Relaxed structures: PdNi2

One point defect at a time was put into PdNi2: Ni vacancy; Pd-on-Ni antisite; Pd vacancy. The perfect cell has 27 atoms. Its lattice was held, and the atoms relaxed.

A neutral Ni vacancy in PdNi2 (P-3m1), 27-atom cell, spin-polarized, relaxed in PBEsol (VASP):
{"group": "R3m", "cell": {"a": 7.793, "c": 18.474}, "sites": [["Ni", "3a", 0, 0, 0.5035], ["Ni", "3a", 0, 0, 0.8385], ["Ni", "9b", 0.2174, 0.1087, 0.2708], ["Ni", "9b", 0.2214, 0.1107, 0.9411], ["Ni", "9b", 0.2217, 0.4434, 0.2729], ["Ni", "18c", 0.0024, 0.3337, 0.5045], ["Pd", "9b", 0.1105, 0.5552, 0.3893], ["Pd", "9b", 0.1105, 0.221, 0.0583], ["Pd", "9b", 0.111, 0.2221, 0.3875]]}

A neutral Pd-on-Ni antisite in PdNi2 (P-3m1), 27-atom cell, spin-polarized, relaxed in PBEsol (VASP):
{"group": "R3m", "cell": {"a": 7.793, "c": 18.474}, "sites": [["Ni", "3a", 0, 0, 0.504], ["Ni", "3a", 0, 0, 0.8378], ["Ni", "9b", 0.2171, 0.4341, 0.9417], ["Ni", "9b", 0.2218, 0.1109, 0.6065], ["Ni", "9b", 0.2221, 0.4442, 0.6069], ["Ni", "18c", 0.0001, 0.3381, 0.1709], ["Pd", "3a", 0, 0, 0.1726], ["Pd", "9b", 0.11, 0.555, 0.7211], ["Pd", "9b", 0.111, 0.222, 0.7222], ["Pd", "9b", 0.1111, 0.2221, 0.3884]]}

A neutral Pd vacancy in PdNi2 (P-3m1), 27-atom cell, spin-polarized, relaxed in PBEsol (VASP):
{"group": "R-3m", "cell": {"a": 7.793, "c": 18.474}, "sites": [["Ni", "18h", 0.1082, 0.5541, 0.218], ["Ni", "18h", 0.1088, 0.2175, 0.8849], ["Ni", "18h", 0.111, 0.2221, 0.2191], ["Pd", "6c", 0, 0, 0.3346], ["Pd", "18f", 0, 0.3255, 0]]}
